Orthorhombic ScTi2N from first principles

The starting structure is a calculated one from the Alexandria database (agm003620692).

How was it computed?
The DFT code relaxed the cell in r2SCAN, with the DFT code's soft PAW datasets, plane waves to 500 eV, Gaussian smearing of 0.1 eV. A copy was also relaxed with the hybrid HSE06.

Computing times, on virtual CPUs of a shared AMD EPYC server
Method | k-points | One run
r2SCAN | 9×9×12 | 34 s on 1 CPU
r2SCAN+SOC | 9×9×12 | 63 s on 1 CPU
HSE06 | 7×7×10 | 52 s on 2 CPUs
PBEsol+DMFT (w2dynamics) | 16×12×12 | not given
One run is the wall time to compute the 4-atom cell from scratch, at fixed geometry with those k-points, plus any analysis of its bands, orbitals and charges, which differs between methods. DMFT's k-points and times are for primitive cells, which can have fewer atoms, and one run covers its bands and all the iterations of its loop.

The plasma energy is the unscreened one, from the bands' slopes on the Fermi surface, which was sampled on a fine grid of its own, and not on the k-mesh. It is not the plasmon's energy, which is shifted by transitions between bands. Among metals that have been measured, Drude fits to optical data mostly come within 10% of such values for simple and noble metals. They are up to about 40% lower for transition metals and their compounds, and lower still for strongly correlated ones. The mean over directions is a root mean square. The resistivity is only the part that phonons cause in a perfect, ordered crystal, by the Boltzmann equation with harmonic phonons and no thermal expansion. In tests, half of 74 compounds measured 1.1 to 2 times r2SCAN's value, or 1.2 to 2.1 times PBEsol's, in part from their defects. A quarter measured more, carbides often several times as much, and a few about a third less than was computed. The mean over directions is the inverse of the mean conductivity, and is near a polycrystal's value. HSE06 tends to make a metal's bands too wide and its moments too large, so a GGA is often nearer to measurement.

Where are the atoms?
data_ScTi2N
_symmetry_space_group_name_H-M 'Cmmm'
_symmetry_Int_Tables_number 65
_cell_length_a 4.586
_cell_length_b 8.677
_cell_length_c 3.039
_cell_angle_alpha 90
_cell_angle_beta 90
_cell_angle_gamma 90
loop_
_atom_site_label
_atom_site_fract_x
_atom_site_fract_y
_atom_site_fract_z
N1 0 0.5 0
Sc1 0 0 0
Ti1 0 0.3415 0.5

What is known of its stability?
At 0 K, r2SCAN finds no imaginary vibration in a supercell of 144 atoms.

What does the calculation predict?
Property | r2SCAN | HSE06
Formation energy (eV/atom) | −1.041 | −0.994
Volume per atom (Å³) | 15.12 | 15.04
Resistivity from phonons at 300 K (mean over directions), in μΩ cm | 32.1 | n/a
Drude plasma energy (mean over directions), in eV | 3.71 | n/a

It has no band gap in r2SCAN, and the states at the Fermi level are mainly Ti d and Sc d. It has none in HSE06 either. Dynamical mean-field theory (PBEsol+DMFT in w2dynamics; U = 4.6 eV and J = 0.57 eV on Ti d; a static U of 6 eV on N p) describes the paramagnet at 600 K. Such results depend on U and J, and some true Mott insulators stay metals. The paramagnet is a Fermi liquid. It has a mass enhancement of 1.2 and no large unscreened d moment.